Relaxed structures: Ge3Si3N8

In Ge3Si3N8, one N atom in 16 (site 1 of 8) was replaced by C, O or S. All runs used one cell of 28 atoms, in which the atoms and the lattice relaxed.

C substituting for N (site 1 of 8) in Ge3Si3N8 (Cc), 1 in 16, spin-polarized, relaxed in PBE:
28
Lattice="-0.0037 0.0075 5.8499 4.0488 -6.9609 -0.0116 4.0845 6.9816 0.0065" pbc="T T T"
N 4.021 -6.835 0.038
Si 3.748 -5.104 0.048
Ge 6.768 -1.136 0.062
Ge 1.665 -0.609 0.065
N 5.303 -4.212 0.162
N 1.705 -2.474 0.206
N 5.132 -0.346 0.195
N 2.829 -4.701 1.487
N 2.589 0.019 1.517
N 6.785 -2.218 1.612
Si 5.466 -3.394 1.756
Si 2.389 -3.027 1.755
Ge 4.285 -0.643 1.794
N 4.016 -2.441 2.053
Ge 1.711 0.619 2.99
Ge 6.831 1.2 2.996
Si 3.767 5.149 2.986
N 4.106 6.867 2.979
C 5.178 0.31 3.143
N 1.753 2.488 3.132
N 5.303 4.236 3.092
N 2.84 4.74 4.428
N 2.757 -4.667 4.527
N 2.573 0.009 4.476
Si 2.416 3.05 4.692
Si 5.483 3.428 4.692
Ge 4.279 0.632 4.768
N 4.043 2.453 5.004

O substituting for N (site 1 of 8) in Ge3Si3N8 (Cc), 1 in 16, relaxed in PBE:
28
Lattice="0.0359 0.041 5.8447 4.0489 -7.0089 -0.0244 4.0727 7.0228 0.0745" pbc="T T T"
N 4.012 -6.877 -0.011
Ge 1.664 -0.613 0.049
Si 3.737 -5.146 0.062
Ge 6.753 -1.148 0.083
N 5.302 -4.271 0.181
N 1.68 -2.487 0.189
N 5.139 -0.326 0.257
N 2.767 -4.765 1.478
N 2.603 0.038 1.483
N 6.777 -2.229 1.639
Si 2.37 -3.067 1.724
Si 5.472 -3.428 1.762
Ge 4.281 -0.685 1.881
N 3.997 -2.526 2.017
Ge 1.753 0.63 2.972
Si 3.761 5.198 3.024
N 4.114 6.922 3.039
Ge 6.902 1.269 3.107
N 5.299 4.285 3.135
N 1.768 2.505 3.156
O 5.281 0.429 3.293
N 2.66 -0.004 4.438
N 2.799 -4.626 4.539
N 2.846 4.783 4.468
Si 2.432 3.089 4.713
Si 5.496 3.497 4.739
Ge 4.311 0.693 4.857
N 4.063 2.5 5.025

S substituting for N (site 1 of 8) in Ge3Si3N8 (Cc), 1 in 16, relaxed in PBE:
28
Lattice="-0.0062 0.0477 5.9086 4.1597 -7.1167 -0.0613 4.0513 7.0536 0.0527" pbc="T T T"
Si 3.772 -5.181 0.026
Ge 6.833 -1.226 0.018
N 5.372 -4.337 0.132
Ge 1.606 -0.596 0.079
N 1.656 -2.47 0.21
N 5.179 -0.434 0.224
N 2.672 0.065 1.466
N 6.846 2.25 1.463
N 6.839 -2.318 1.592
Si 5.547 -3.513 1.723
Si 2.355 -3.145 1.715
Ge 4.246 -0.832 1.725
N 4.028 -2.606 2.024
N 0.172 -0.218 2.831
Ge 1.804 0.592 3.005
Si 3.771 5.177 3.007
Ge 7.33 1.408 3.1
N 5.273 4.198 3.135
N 1.763 2.513 3.167
S 5.417 0.152 3.272
N 2.603 0.011 4.547
N 2.854 4.798 4.504
N 2.75 -4.615 4.658
Si 2.383 3.119 4.764
Si 5.449 3.509 4.791
Ge 4.23 0.717 5.029
N 4.003 2.52 5.127
N 4.072 -6.883 5.804
